Crystal record: Rb2KGdCl6 (Fm-3m)

The starting structure is Materials Project mp-1114037.

VASP relaxed the atoms and the lattice in PBE+U, with PBE PAW potentials (Cl, K_sv, Rb_sv, Gd), a 520 eV cutoff, Gaussian smearing of 0.05 eV, U = 6 eV on Gd f and 4×4×4 k-points along the computed cell's own vectors. The spins are collinear and spin–orbit coupling is left out, so no moment has an orbital part. An atom's moment is the part within a sphere round it, so the atoms' moments needn't add up to the cell's. In a test, a search of spin orders like the one below ended with antiparallel spins for three in four known antiferromagnets, and with parallel ones for seven in eight ferromagnets.

Computing times, on virtual CPUs of a shared Intel Xeon server
Method | k-points | Work | Runs | Total CPU time
PBE+U (VASP) | 4×4×4 | 1 cell of 10 atoms, relaxed | 4 | 1.9 h
A total includes any relaxation, mostly from another method's geometry, and further runs for band edges, spin states, other properties or references, whose cells and meshes can differ.

A machine-learned potential finds that the relaxed structure, once disturbed, distorts and gains about 37 meV per atom or more. The PBE+U formation energy is against the pure elements, each relaxed by the same method. It includes the fitted corrections of Wang et al. (2021) that the Materials Project uses: −0.614 eV for each Cl. In a test on known compounds, such values lay typically 0.05 eV per atom from measured enthalpies, and over 0.18 in one case of ten. It doesn't show whether the crystal is stable against other compounds.

Property | Method and value
Net spin moment of the 10-atom cell | PBE+U gives 7.00 μB
Formation energy | PBE+U gives −2.489 eV/atom
Volume | PBE+U gives 36.37 Å³ per atom

In PBE+U the state given has parallel spins, and a gap at the computed k-points. Its spins started with sizes of 7 μB on Gd. The crystal was first relaxed from a start with parallel spins, and one other pattern of signs was then tried at that geometry. The first state is the one given. The other had antiparallel spins that cancel, and lay within 1 meV per atom of Gd of it, above or below. So small a difference leaves the true order open. The relaxation kept the symmetry of the atoms and their starting spins. Any distortions of under 0.02 Å were then averaged out.

The crystal is cubic, Fm-3m (No. 225), with a = 11.331 Å. These and the sites are of the conventional cell, and the computed one has 10 atoms.

Element | Site | Position | Spin moment in PBE+U (μB)
Cl | 24e | 0, 0, 0.2355 | −0.01
K | 4b | 0, 0, 1/2 | 0.00
Rb | 8c | 1/4, 1/4, 1/4 | 0.00
Gd | 4a | 0, 0, 0 | 6.85